Relaxed structures: CdSbSe3

Sheets with different numbers of (001) layers were taken from layered CdSbSe3, stacked as in the bulk. Indices refer to the conventional cell of the ordered crystal (C2/m). Each sheet stands free in vacuum, and its atoms and in-plane lattice relaxed.

CdSbSe3 (C2/m), relaxed in PBE+D3(BJ) (VASP):
{"group": "C2/m", "cell": {"a": 6.766, "b": 11.732, "c": 7.219, "beta": 108.35}, "sites": [["Cd", "4g", 0, 0.3313, 0], ["Sb", "4i", 0.0731, 0, 0.2055], ["Se", "4i", 0.2312, 0.5, 0.2749], ["Se", "8j", 0.2229, 0.3177, 0.7275]]}

A sheet of CdSbSe3 (C2/m), 1 layer, relaxed in PBE+D3(BJ) (VASP):
10
Lattice="6.7557 -0.0036 0 -3.3747 5.8524 0 0 0 16.7577" pbc="T T F"
Se 4.297 -0.002 6.484
Se 1.231 2.129 6.484
Se -2.146 3.722 6.483
Sb 0 0 6.981
Cd 3.379 1.948 8.379
Cd 0.002 3.9 8.379
Sb 0 0 9.777
Se 2.459 -0.001 10.274
Se -1.228 2.13 10.274
Se 2.15 3.72 10.274

A sheet of CdSbSe3 (C2/m), 2 layers, relaxed in PBE+D3(BJ) (VASP) (doubtful: the cells may differ in a second way, such as a distortion that only some of them made, so their differences needn't come from the stated change):
20
Lattice="6.826 0.0133 0 -3.3951 5.8878 0 0 0 23.5998" pbc="T T F"
Se 4.435 0.14 6.543
Se 1.088 2.133 6.543
Se -2.255 3.911 6.605
Sb -0.047 0.082 7.493
Cd 3.282 2.056 8.198
Cd 0.008 4.091 8.198
Se 2.132 3.623 10.202
Se -0.773 5.871 10.202
Se -1.192 2.068 10.385
Sb -3.301 5.725 10.415
Sb -1.234 2.14 13.185
Se -3.342 5.796 13.214
Se 3.064 2.007 13.397
Se 0.159 4.255 13.397
Cd 2.284 3.787 15.401
Cd -0.991 5.822 15.401
Sb -1.092 1.894 16.107
Se -2.28 3.954 16.995
Se 1.251 1.85 17.057
Se 1.203 5.745 17.057
